Relaxed structures: PdZrMoSe6

One point defect at a time was put into PdZrMoSe6: Se vacancy (site 1 of 6); Se vacancy (site 4 of 6); B interstitial. The perfect cell has 27 atoms. Its lattice was held, and the atoms relaxed.

A neutral Se vacancy (site 1 of 6) in PdZrMoSe6 (Cm), 27-atom cell, relaxed in r2SCAN+rVV10:
26
Lattice="-6.1893 -5.1222 -0.0798 -6.1893 5.1222 -0.0798 4.5699 0 -9.3486" pbc="T T T"
Pd -7.76 0 -9.441
Se 0.504 -1.709 -8.396
Se 0.504 1.709 -8.396
Se -5.586 0 -8.162
Se -2.713 -1.651 -7.275
Se -2.713 1.651 -7.275
Se 3.419 0 -7.102
Zr -0.819 -3.354 -6.759
Zr -0.819 3.354 -6.759
Zr -0.617 0 -6.659
Se -5.627 -3.255 -5.102
Se -5.627 3.255 -5.102
Se -8.258 -1.612 -4.337
Se -8.258 1.612 -4.337
Se -1.97 0 -4.162
Mo -7.038 -3.208 -2.762
Mo -7.038 3.208 -2.762
Mo -7.176 0 -2.749
Se -5.164 -1.621 -2.387
Se -5.164 1.621 -2.387
Se 0.953 0 -2.218
Se -8.422 -1.699 -1.296
Se -1.957 0 -1.254
Se -8.422 1.699 -1.296
Pd -6.246 -1.732 -0.175
Pd -6.246 1.732 -0.175

A neutral Se vacancy (site 1 of 6) in PdZrMoSe6 (Cm), 27-atom cell, relaxed in rVV10:
26
Lattice="-6.2392 -5.1843 -0.0698 -6.2392 5.1843 -0.0698 4.6239 0 -9.5075" pbc="T T T"
Pd -7.804 0 -9.569
Se 0.555 -1.728 -8.52
Se 0.555 1.728 -8.52
Se -5.587 0 -8.258
Se -2.731 -1.666 -7.374
Se -2.731 1.666 -7.374
Se 3.446 0 -7.211
Zr -0.81 -3.393 -6.874
Zr -0.81 3.393 -6.874
Zr -0.597 0 -6.765
Se -5.64 -3.288 -5.178
Se -5.64 3.288 -5.178
Se -8.336 -1.632 -4.41
Se -8.336 1.632 -4.41
Se -1.994 0 -4.239
Mo -7.099 -3.239 -2.795
Mo -7.238 0 -2.785
Mo -7.099 3.239 -2.795
Se -5.19 -1.637 -2.421
Se -5.19 1.637 -2.421
Se 0.966 0 -2.257
Se -8.515 -1.718 -1.306
Se -1.995 0 -1.275
Se -8.515 1.718 -1.306
Pd -6.293 -1.755 -0.161
Pd -6.293 1.755 -0.161

A neutral Se vacancy (site 4 of 6) in PdZrMoSe6 (Cm), 27-atom cell, relaxed in r2SCAN+rVV10:
26
Lattice="-6.1893 -5.1222 -0.0798 -6.1893 5.1222 -0.0798 4.5699 0 -9.3486" pbc="T T T"
Se -5.694 0 -8.463
Se 0.545 -1.696 -8.335
Se 0.545 1.696 -8.335
Se -2.739 -1.701 -7.186
Se 3.463 0 -7.187
Se -2.739 1.701 -7.186
Zr -6.909 -1.7 -6.8
Zr -0.735 0 -6.753
Zr -6.909 1.7 -6.8
Se -5.606 0 -5.092
Se 0.34 -1.663 -4.938
Se 0.34 1.663 -4.938
Se -2.143 -3.396 -4.19
Se -2.143 3.396 -4.19
Mo -7.082 0 -2.818
Mo -6.87 -3.169 -2.719
Mo -6.87 3.169 -2.719
Se 1.022 0 -2.274
Se -5.088 -1.622 -2.219
Se -5.088 1.622 -2.219
Se -2.028 0 -1.607
Se -8.338 -1.663 -1.312
Se -8.338 1.663 -1.312
Pd -6.238 -1.71 -0.081
Pd -0.052 0 -0.107
Pd -6.238 1.71 -0.081

A neutral Se vacancy (site 4 of 6) in PdZrMoSe6 (Cm), 27-atom cell, relaxed in rVV10:
26
Lattice="-6.2392 -5.1843 -0.0698 -6.2392 5.1843 -0.0698 4.6239 0 -9.5075" pbc="T T T"
Pd -1.667 -1.708 -9.569
Pd -1.667 1.708 -9.569
Se -5.707 0 -8.58
Se 0.594 -1.717 -8.458
Se 0.594 1.717 -8.458
Se -2.757 -1.715 -7.273
Se 3.492 0 -7.308
Se -2.757 1.715 -7.273
Zr -6.948 -1.724 -6.9
Zr -0.709 0 -6.851
Zr -6.948 1.724 -6.9
Se -5.639 0 -5.167
Se 0.393 -1.69 -5.022
Se 0.393 1.69 -5.022
Se -2.18 -3.43 -4.271
Se -2.18 3.43 -4.271
Mo -6.935 -3.216 -2.759
Mo -7.131 0 -2.842
Mo -6.935 3.216 -2.759
Se 1.041 0 -2.32
Se -5.117 -1.647 -2.244
Se -5.117 1.647 -2.244
Se -2.075 0 -1.646
Se -8.431 -1.681 -1.329
Se -8.431 1.681 -1.329
Pd -0.061 0 -0.112

A neutral B interstitial in PdZrMoSe6 (Cm), 27-atom cell, relaxed in r2SCAN+rVV10:
28
Lattice="-6.1893 -5.1222 -0.0798 -6.1893 5.1222 -0.0798 4.5699 0 -9.3486" pbc="T T T"
Se -5.705 0.009 -8.419
Se 0.522 -1.717 -8.334
Se 0.569 1.736 -8.329
Se -2.721 1.67 -7.334
Se -2.745 -1.72 -7.236
Se 3.43 -0.012 -7.151
Zr -6.925 -1.739 -6.772
Zr -6.947 1.694 -6.786
Zr -0.72 -0.016 -6.744
Se -5.651 -3.469 -5.099
Se -5.724 3.435 -5.087
Se -5.792 0.035 -4.995
Se -2.472 2.973 -4.504
Se -2.208 -0.115 -4.275
Se -8.275 1.719 -4.214
B -7.527 -1.395 -3.265
Mo -0.881 1.519 -2.753
Mo -0.828 -1.596 -2.686
Mo -6.873 0.452 -2.563
Se -5.299 -1.659 -2.381
Se -5.132 -5.048 -2.309
Se -4.971 1.933 -2.274
Se -8.292 -1.583 -1.358
Se -2.229 0.041 -1.267
Se -8.339 1.969 -1.252
Pd -6.22 -1.702 -0.131
Pd -0.087 0.063 -0.063
Pd -6.164 1.895 -0.137

A neutral B interstitial in PdZrMoSe6 (Cm), 27-atom cell, relaxed in rVV10:
28
Lattice="-6.2392 -5.1843 -0.0698 -6.2392 5.1843 -0.0698 4.6239 0 -9.5075" pbc="T T T"
Se 0.575 -1.734 -8.451
Se -5.699 0.01 -8.526
Se 0.615 1.762 -8.454
Se -2.739 1.685 -7.453
Se -2.76 -1.74 -7.335
Se 3.463 -0.005 -7.259
Zr -6.969 -1.756 -6.875
Zr -0.707 -0.012 -6.854
Zr -6.979 1.715 -6.881
Se -5.678 -3.497 -5.169
Se -5.747 3.482 -5.157
Se -5.802 0.029 -5.072
Se -2.528 3.002 -4.591
Se -2.232 -0.115 -4.346
Se -2.123 -3.447 -4.216
B -7.657 -1.407 -3.311
Mo -0.876 1.546 -2.785
Mo -0.83 -1.618 -2.726
Mo -6.934 0.443 -2.602
Se -5.307 -1.678 -2.399
Se -5.148 -5.105 -2.331
Se -4.995 1.944 -2.313
Se -8.378 -1.612 -1.369
Se -2.262 0.044 -1.286
Se -8.43 1.982 -1.272
Pd -6.26 -1.721 -0.113
Pd -0.08 0.07 -0.053
Pd -6.21 1.914 -0.134
